Relaxed structures: Y3Sc4N7

In Y3Sc4N7, every Sc atom was replaced by Al, Ga or In. Each began in the structure of Y3Sc4N7, and the atoms and the lattice relaxed within its symmetry.

Y3Al4N7 (C2/m), relaxed in PBEsol (VASP):
{"group": "C2/m", "cell": {"a": 14.657, "b": 3.085, "c": 7.616, "beta": 113.76}, "sites": [["Al", "4i", 0.0737, 0.5, 0.7175], ["Al", "4i", 0.1145, 0, 0.4402], ["N", "2c", 0, 0, 0.5], ["N", "4i", 0.0708, 0.5, 0.2445], ["N", "4i", 0.1359, 0, 0.9121], ["N", "4i", 0.1834, 0.5, 0.6192], ["Y", "2a", 0, 0, 0], ["Y", "4i", 0.2205, 0.5, 0.1708]]}

Y3Ga4N7 (C2/m), unstable to distortion according to a learned potential, relaxed in PBEsol (VASP):
{"group": "C2/m", "cell": {"a": 14.944, "b": 3.17, "c": 7.67, "beta": 113.94}, "sites": [["Ga", "4i", 0.0787, 0.5, 0.7248], ["Ga", "4i", 0.1163, 0, 0.4363], ["N", "2c", 0, 0, 0.5], ["N", "4i", 0.0746, 0.5, 0.2342], ["N", "4i", 0.1392, 0, 0.9224], ["N", "4i", 0.1867, 0.5, 0.6215], ["Y", "2a", 0, 0, 0], ["Y", "4i", 0.2201, 0.5, 0.1721]]}

Y3In4N7 (C2/m), relaxed in PBEsol (VASP):
{"group": "C2/m", "cell": {"a": 14.743, "b": 3.378, "c": 8.097, "beta": 112.51}, "sites": [["In", "4i", 0.0708, 0.5, 0.7175], ["In", "4i", 0.1399, 0, 0.4297], ["N", "2c", 0, 0, 0.5], ["N", "4i", 0.0716, 0.5, 0.2159], ["N", "4i", 0.1451, 0, 0.9349], ["N", "4i", 0.2093, 0.5, 0.6333], ["Y", "2a", 0, 0, 0], ["Y", "4i", 0.2188, 0.5, 0.1546]]}

Y3In4N7 (C2/m), held on the lattice of Y3Sc4N7, relaxed in r2SCAN (VASP):
{"group": "C2/m", "cell": {"a": 14.483, "b": 3.303, "c": 8.12, "beta": 112.11}, "sites": [["In", "4i", 0.0702, 0.5, 0.7154], ["In", "4i", 0.1406, 0, 0.4296], ["N", "2c", 0, 0, 0.5], ["N", "4i", 0.0716, 0.5, 0.2181], ["N", "4i", 0.1443, 0, 0.9321], ["N", "4i", 0.2095, 0.5, 0.6326], ["Y", "2a", 0, 0, 0], ["Y", "4i", 0.2189, 0.5, 0.1542]]}

Y3In4N7 (C2/m), held on the lattice of Y3Sc4N7, relaxed in PBEsol (VASP):
{"group": "C2/m", "cell": {"a": 14.361, "b": 3.275, "c": 8.051, "beta": 112.11}, "sites": [["In", "4i", 0.0708, 0.5, 0.7169], ["In", "4i", 0.1405, 0, 0.4288], ["N", "2c", 0, 0, 0.5], ["N", "4i", 0.0715, 0.5, 0.2166], ["N", "4i", 0.1451, 0, 0.9343], ["N", "4i", 0.2096, 0.5, 0.6324], ["Y", "2a", 0, 0, 0], ["Y", "4i", 0.219, 0.5, 0.1548]]}
